Relaxed structures: W2Si

One point defect at a time was put into W2Si: Si vacancy; W vacancy; C interstitial. The perfect cell has 24 atoms. Its lattice was held, and the atoms relaxed.

W2Si (I4/mcm), relaxed in r2SCAN:
{"group": "I4/mcm", "cell": {"a": 5.945, "c": 4.893}, "sites": [["Si", "4a", 0, 0, 0.25], ["W", "8h", 0.1597, 0.3403, 0]]}

A neutral Si vacancy in W2Si (I4/mcm), 24-atom cell, relaxed in r2SCAN:
{"group": "I422", "cell": {"a": 8.408, "c": 9.785}, "sites": [["Si", "2b", 0, 0, 0.5], ["Si", "4c", 0, 0.5, 0], ["Si", "4d", 0, 0.5, 0.25], ["Si", "4e", 0, 0, 0.2419], ["W", "16k", 0.0876, 0.2499, 0.3743], ["W", "16k", 0.0893, 0.2451, 0.8826]]}

A neutral Si vacancy in W2Si (I4/mcm), 24-atom cell, relaxed in PBEsol:
{"group": "I422", "cell": {"a": 8.389, "c": 9.76}, "sites": [["Si", "2b", 0, 0, 0.5], ["Si", "4c", 0, 0.5, 0], ["Si", "4d", 0, 0.5, 0.25], ["Si", "4e", 0, 0, 0.2411], ["W", "16k", 0.0878, 0.2499, 0.374], ["W", "16k", 0.0899, 0.2449, 0.8829]]}

A neutral W vacancy in W2Si (I4/mcm), 24-atom cell, relaxed in r2SCAN:
{"group": "Imm2", "cell": {"a": 8.408, "b": 9.785, "c": 8.408}, "sites": [["Si", "8e", 0.2339, 0.1205, 0.7404], ["Si", "8e", 0.2458, 0.1245, 0.2539], ["W", "2a", 0, 0, 0.3625], ["W", "2b", 0, 0.5, 0.3383], ["W", "2b", 0, 0.5, 0.6588], ["W", "4c", 0.1548, 0.5, 0.0005], ["W", "4c", 0.1624, 0, 0.9979], ["W", "4d", 0, 0.2533, 0.8415], ["W", "4d", 0, 0.2544, 0.1665], ["W", "8e", 0.1597, 0.2577, 0.4978]]}

A neutral W vacancy in W2Si (I4/mcm), 24-atom cell, relaxed in PBEsol:
{"group": "Imm2", "cell": {"a": 8.389, "b": 9.76, "c": 8.389}, "sites": [["Si", "8e", 0.2333, 0.1204, 0.7402], ["Si", "8e", 0.2462, 0.1246, 0.2539], ["W", "2a", 0, 0, 0.3626], ["W", "2b", 0, 0.5, 0.3384], ["W", "2b", 0, 0.5, 0.6582], ["W", "4c", 0.1546, 0.5, 0.0002], ["W", "4c", 0.1616, 0, 0.9984], ["W", "4d", 0, 0.2531, 0.8428], ["W", "4d", 0, 0.2537, 0.1664], ["W", "8e", 0.1595, 0.258, 0.4974]]}

A neutral C interstitial in W2Si (I4/mcm), 24-atom cell, relaxed in r2SCAN:
25
Lattice="0 5.9454 4.8926 5.9454 0 4.8926 0 5.9454 -4.8926" pbc="T T T"
W 1.098 7.82 -2.153
W 1.06 4.018 -0.126
W 3.966 4.952 -0.064
W 0.946 9.836 -0.013
W 2.098 6.82 0.07
C 0.411 2.562 1.054
Si 3.001 2.995 1.22
Si 0.009 5.93 1.195
Si 5.923 5.917 1.22
Si 2.988 8.909 1.195
W 5.027 3.892 2.418
W 2.074 5.013 2.434
W 3.905 6.844 2.434
W 0.966 7.952 2.415
W 2.045 10.961 2.383
Si 0.022 5.892 3.62
Si 3.026 8.896 3.62
Si 3.017 3.037 3.668
Si 5.881 5.901 3.668
W 4.9 1.912 4.766
W 3.841 5.077 4.904
W 1.939 6.979 4.915
W 5.028 7.972 4.879
W 5.064 3.854 7.214
W 3.903 6.873 7.275

A neutral C interstitial in W2Si (I4/mcm), 24-atom cell, relaxed in PBEsol:
25
Lattice="0 5.9318 4.88 5.9318 0 4.88 0 5.9318 -4.88" pbc="T T T"
W 1.097 7.801 -2.132
W 1.052 4.004 -0.136
W 3.957 4.941 -0.067
W 0.94 9.813 -0.01
W 2.098 6.799 0.076
C 0.432 2.534 1.044
Si 2.988 2.991 1.219
Si 0.007 5.914 1.192
Si 5.907 5.91 1.219
Si 2.984 8.891 1.192
W 5.014 3.883 2.41
W 2.065 5.001 2.427
W 3.896 6.832 2.427
W 0.961 7.937 2.407
W 2.038 10.94 2.378
Si 0.021 5.876 3.608
Si 3.022 8.877 3.608
Si 3.01 3.036 3.661
Si 5.862 5.888 3.661
W 4.894 1.914 4.744
W 3.825 5.072 4.894
W 1.926 6.972 4.909
W 5.016 7.957 4.87
W 5.071 3.827 7.191
W 3.889 6.859 7.258
